Tetragonal Ta2Ti2GeSi from first principles

Ta2Ti2GeSi was modelled from Ta2V2GeSi (P4mm) by replacing V by Ti.

Our DFT code relaxed the cell in r2SCAN, with our DFT code's soft PAW datasets, plane waves to 500 eV, Gaussian smearing of 0.1 eV. A copy was also relaxed with the hybrid HSE06 (our DFT code).

Computing times, on virtual CPUs of a shared AMD EPYC server
Method | k-points | One run
r2SCAN (our DFT code) | 11×11×6 | 54 s on 1 CPU
LAK (VASP) | 11×11×6 | not given
r2SCAN-L (VASP) | 11×11×6 | not given
HSEsol (our DFT code) | 9×9×5 | 60 s on 4 CPUs
HSE06 (our DFT code) | 9×9×5 | 60 s on 4 CPUs
One run is the wall time to compute the 6-atom cell from scratch, at fixed geometry with those k-points, plus any analysis of its bands, orbitals and charges, which differs between methods.

The plasma energy is the unscreened one, from the bands' slopes on the Fermi surface, which was sampled on a fine grid of its own, and not on the k-mesh. It is not the plasmon's energy, which is shifted by transitions between bands. Among metals that have been measured, Drude fits to optical data mostly come within 10% of such values for simple and noble metals. They are up to about 40% lower for transition metals and their compounds, and lower still for strongly correlated ones. The mean over directions is a root mean square, and can be far from the value in any one direction: here the values in the basal plane and along c differ by a factor of up to 1.7. Spin-orbit coupling can matter with Ta: in tests on metals with 5d elements, it lowered the plasma energy by 5% typically and 17% at most. The resistivity is only the part that phonons cause in a perfect, ordered crystal, by the Boltzmann equation with harmonic phonons and no thermal expansion. In tests, half of 74 compounds measured 1.1 to 2 times r2SCAN's value, or 1.2 to 2.1 times PBEsol's, in part from their defects. A quarter measured more, carbides often several times as much, and a few about a third less than was computed. Spin-orbit coupling is left out, and can matter with Ta: in tests with Ta, W, Re, Ir and Pt, leaving it out put the resistivity 4 to 36% low. The mean over directions is the inverse of the mean conductivity, and is near a polycrystal's value. HSE06 tends to make a metal's bands too wide and its moments too large, so a GGA is often nearer to measurement.

The crystal is tetragonal (P4mm). Its primitive cell in JSON:
{"lattice_angstrom": [[3.6134, 0.0, 0.0], [0.0, 3.6134, 0.0], [0.0, 0.0, 7.268]], "species": ["Si", "Ti", "Ti", "Ge", "Ta", "Ta"], "fractional": [[0.5, 0.5, 0.9063], [0.5, 0.0, 0.6476], [0.0, 0.5, 0.6476], [0.0, 0.0, 0.3788], [0.0, 0.0, 0.0077], [0.5, 0.5, 0.2674]]}

Property | Method and value
Formation energy (eV/atom) | r2SCAN gives −0.542, HSE06 gives −0.578
Volume per atom (Å³) | r2SCAN gives 15.82, HSE06 gives 15.77
Resistivity from phonons at 300 K (mean over directions), in μΩ cm | r2SCAN gives 19.2
Drude plasma energy (mean over directions), in eV | r2SCAN gives 4.13

It has no band gap in r2SCAN, and the states at the Fermi level are mainly Ti d and Ta d. It has none in HSEsol or HSE06 either.

At 0 K, r2SCAN finds no imaginary vibration in a supercell of 192 atoms.